Crystal record: MgCdSi (I-4m2)

The starting structure is that of Al2Cu (I4/mmm), with Al replaced by equal parts of Cd and Si and Cu replaced by Mg in one ordered arrangement.

Method
GPAW relaxed the cell in PBEsol, with GPAW's PBE PAW data sets, plane waves to 550 eV, Gaussian smearing of 0.1 eV. A copy was also relaxed with the machine-learned potential SevenNet-0.

Computing times, on virtual CPUs of a shared server
Method | k-points | One run
PBEsol (GPAW) | 10×10×10 | 69 s on 2 CPUs
r2SCAN (VASP) | 10×10×10 | not given
SevenNet-0 | n/a | under 1 s on 1 CPU
One run is the wall time to compute the 3-atom cell from scratch, at fixed geometry with those k-points, plus any analysis of its bands, orbitals and charges, which differs between methods.

A machine-learned potential finds that this structure, once disturbed, distorts and gains at least 174 meV per atom. The density of states is a broadened average over interpolated bands, and can be 20% or more from the value at the Fermi level itself. The Fermi velocity is from interpolated bands, which at times puts it 10 to 20% too low.

Structure
data_MgCdSi
_symmetry_space_group_name_H-M 'I-4m2'
_symmetry_Int_Tables_number 119
_cell_length_a 4.815
_cell_length_b 4.815
_cell_length_c 5.577
_cell_angle_alpha 90
_cell_angle_beta 90
_cell_angle_gamma 90
loop_
_atom_site_label
_atom_site_fract_x
_atom_site_fract_y
_atom_site_fract_z
Mg1 0 0 0.5
Si1 0.5 0 0.25
Cd1 0 0.5 0.25

Properties
Method | Formation energy (eV/atom) | Volume per atom (Å³) | Density of states at E_F (states/eV per atom) | Mean Fermi velocity (10⁵ m/s)
PBEsol | 0.294 | 21.55 | 0.47 | 7.2
SevenNet-0 | 0.254 | 22.60 | n/a | n/a

It has no band gap in PBEsol.

Stability
At 0 K, SevenNet-0 finds it unstable against strain. In PBEsol it is unstable against its elements.